Crystal record: Ta4Nb3MoC6 (Pm)

This crystal was derived from Ta2Nb2C3 (R3m; itself made from Ta4C3 by substitution) by replacing 25% of the Nb by Mo in an ordered pattern.

Method
The geometry is from PBEsol (420 eV cutoff) under symmetry constraints. Values from the machine-learned potential PET-OMat-S follow a separate relaxation.

Computing times, on virtual CPUs of a shared Intel Xeon (Granite Rapids) server
Method | k-points | One run
PBEsol | 10×6×3 | 2.9 min on 1 CPU
r2SCAN | 10×6×3 | 1.7 min on 1 CPU
PET-OMat-S | n/a | under 1 s on 1 CPU
One run is the wall time to compute the 14-atom cell from scratch, at fixed geometry with those k-points, plus any analysis of its bands, orbitals and charges, which differs between methods.

The density of states is a broadened average over interpolated bands, and can be 20% or more from the value at the Fermi level itself. The formation energy's elemental references include diamond-cubic C.

Properties
Property | Method and value
Formation energy (eV/atom) | PBEsol gives −0.586, PET-OMat-S gives −0.530
Volume per atom (Å³) | PBEsol gives 11.99, PET-OMat-S gives 12.37
Bulk modulus (GPa) | PET-OMat-S gives 264
Density of states within 0.4 eV of E_F (states/eV per atom) | PBEsol gives 0.32

It has no band gap in PBEsol, and the states at the Fermi level are mainly Ta d and Nb d.

Stability
At 0 K, PET-OMat-S finds no imaginary vibration in a supercell of 56 atoms. Its PBEsol energy of mixing from Ta2Nb2C3 and Ta2Mo2C3 in the R3m structure is −43 meV/atom.

Structure
data_Ta4Nb3MoC6
_symmetry_space_group_name_H-M 'Pm'
_symmetry_Int_Tables_number 6
_cell_length_a 5.378
_cell_length_b 3.102
_cell_length_c 10.221
_cell_angle_alpha 90
_cell_angle_beta 100.05
_cell_angle_gamma 90
loop_
_atom_site_label
_atom_site_fract_x
_atom_site_fract_y
_atom_site_fract_z
C1 0.4972 0 0.4875
C2 0.994 0.5 0.4851
C3 0.5051 0.5 0.0137
C4 0.0037 0 0.0145
C5 0.9161 0 0.7466
C6 0.4148 0.5 0.7463
Mo1 0.7921 0 0.3758
Nb1 0.2913 0.5 0.3708
Nb2 0.7054 0.5 0.6142
Nb3 0.2048 0 0.6151
Ta1 0.126 0.5 0.8806
Ta2 0.6275 0 0.8807
Ta3 0.3761 0 0.1276
Ta4 0.8759 0.5 0.1315